Relaxed structures: Fe4Pd5

In Fe4Pd5, every Pd atom was replaced by Co, Cu or Pt. Each began in the structure of Fe4Pd5, and the atoms and the lattice relaxed within its symmetry.

Fe4Pd5 (I4/mmm), spin-polarized, relaxed in mBEEF (VASP):
{"group": "I4/mmm", "cell": {"a": 7.902, "c": 3.961}, "sites": [["Fe", "8i", 0, 0.336, 0], ["Pd", "2a", 0, 0, 0], ["Pd", "8h", 0.1706, 0.1706, 0.5]]}

Fe4Pd5 (I4/mmm), spin-polarized, relaxed in HSE06 (our DFT code) (doubtful: it relaxed to a cell whose proportions differ from the given one's by over 8%):
{"group": "I4/mmm", "cell": {"a": 7.881, "c": 4.132}, "sites": [["Fe", "8i", 0, 0.334, 0], ["Pd", "2a", 0, 0, 0], ["Pd", "8h", 0.1711, 0.1711, 0.5]]}

Fe4Pd5 (I4/mmm), spin-polarized, relaxed in HISS (our DFT code) (doubtful: it relaxed to a cell whose proportions differ from the given one's by over 8%):
{"group": "I4/mmm", "cell": {"a": 8.048, "c": 4.147}, "sites": [["Fe", "8i", 0, 0.3209, 0], ["Pd", "2a", 0, 0, 0], ["Pd", "8h", 0.1702, 0.1702, 0.5]]}

Fe4Co5 (I4/mmm), spin-polarized, relaxed in PBEsol (our DFT code):
{"group": "I4/mmm", "cell": {"a": 7.445, "c": 3.504}, "sites": [["Co", "2a", 0, 0, 0], ["Co", "8h", 0.1643, 0.1643, 0.5], ["Fe", "8i", 0, 0.3258, 0]]}

Fe4Co5 (I4/mmm), spin-polarized, relaxed in r2SCAN (our DFT code) (doubtful: it relaxed to a cell whose proportions differ from the given one's by over 8%):
{"group": "I4/mmm", "cell": {"a": 7.321, "c": 3.815}, "sites": [["Co", "2a", 0, 0, 0], ["Co", "8h", 0.1638, 0.1638, 0.5], ["Fe", "8i", 0, 0.3262, 0]]}

Fe4Co5 (I4/mmm), spin-polarized, relaxed in HSE06 (our DFT code) (doubtful):
{"group": "I4/mmm", "cell": {"a": 7.352, "c": 3.986}, "sites": [["Co", "2a", 0, 0, 0], ["Co", "8h", 0.1658, 0.1658, 0.5], ["Fe", "8i", 0, 0.3284, 0]]}

Fe4Cu5 (I4/mmm), spin-polarized, relaxed in r2SCAN (our DFT code):
{"group": "I4/mmm", "cell": {"a": 7.995, "c": 3.317}, "sites": [["Cu", "2a", 0, 0, 0], ["Cu", "8h", 0.1662, 0.1662, 0.5], ["Fe", "8i", 0, 0.3384, 0]]}

Fe4Cu5 (I4/mmm), spin-polarized, relaxed in HSE06 (our DFT code) (doubtful: it relaxed to a cell whose proportions differ from the given one's by over 8%):
{"group": "I4/mmm", "cell": {"a": 7.996, "c": 3.531}, "sites": [["Cu", "2a", 0, 0, 0], ["Cu", "8h", 0.1649, 0.1649, 0.5], ["Fe", "8i", 0, 0.3394, 0]]}

Fe4Cu5 (I4/mmm), spin-polarized, relaxed in HISS (our DFT code) (doubtful):
{"group": "I4/mmm", "cell": {"a": 7.98, "c": 3.679}, "sites": [["Cu", "2a", 0, 0, 0], ["Cu", "8h", 0.1628, 0.1628, 0.5], ["Fe", "8i", 0, 0.3317, 0]]}

Fe4Pt5 (I4/mmm), spin-polarized, relaxed in PBEsol (our DFT code):
{"group": "I4/mmm", "cell": {"a": 8.038, "c": 3.805}, "sites": [["Fe", "8i", 0, 0.34, 0], ["Pt", "2a", 0, 0, 0], ["Pt", "8h", 0.1699, 0.1699, 0.5]]}

Fe4Pt5 (I4/mmm), spin-polarized, relaxed in mBEEF (VASP):
{"group": "I4/mmm", "cell": {"a": 8.117, "c": 3.757}, "sites": [["Fe", "8i", 0, 0.3306, 0], ["Pt", "2a", 0, 0, 0], ["Pt", "8h", 0.1687, 0.1687, 0.5]]}

Fe4Pt5 (I4/mmm), spin-polarized, relaxed in HISS (our DFT code):
{"group": "I4/mmm", "cell": {"a": 8.059, "c": 4.062}, "sites": [["Fe", "8i", 0, 0.3243, 0], ["Pt", "2a", 0, 0, 0], ["Pt", "8h", 0.1696, 0.1696, 0.5]]}

Fe4Co5 (I4/mmm), held on the lattice of Fe4Pd5, spin-polarized, relaxed in PBEsol (our DFT code):
{"group": "I4/mmm", "cell": {"a": 7.967, "c": 3.794}, "sites": [["Co", "2a", 0, 0, 0], ["Co", "8h", 0.1618, 0.1618, 0.5], ["Fe", "8i", 0, 0.3204, 0]]}

Fe4Co5 (I4/mmm), held on the lattice of Fe4Pd5, spin-polarized, relaxed in r2SCAN (our DFT code):
{"group": "I4/mmm", "cell": {"a": 7.928, "c": 3.985}, "sites": [["Co", "2a", 0, 0, 0], ["Co", "8h", 0.1632, 0.1632, 0.5], ["Fe", "8i", 0, 0.3234, 0]]}

Fe4Co5 (I4/mmm), held on the lattice of Fe4Pd5, spin-polarized, relaxed in HSE06 (our DFT code) (doubtful: it relaxed to a cell whose proportions differ from the given one's by over 8%):
{"group": "I4/mmm", "cell": {"a": 7.881, "c": 4.132}, "sites": [["Co", "2a", 0, 0, 0], ["Co", "8h", 0.1632, 0.1632, 0.5], ["Fe", "8i", 0, 0.3199, 0]]}

Fe4Co5 (I4/mmm), held on the lattice of Fe4Pd5, spin-polarized, relaxed in HISS (our DFT code) (doubtful: it relaxed to a cell whose proportions differ from the given one's by over 8%):
{"group": "I4/mmm", "cell": {"a": 8.05, "c": 4.147}, "sites": [["Co", "2a", 0, 0, 0], ["Co", "8h", 0.1627, 0.1627, 0.5], ["Fe", "8i", 0, 0.3188, 0]]}
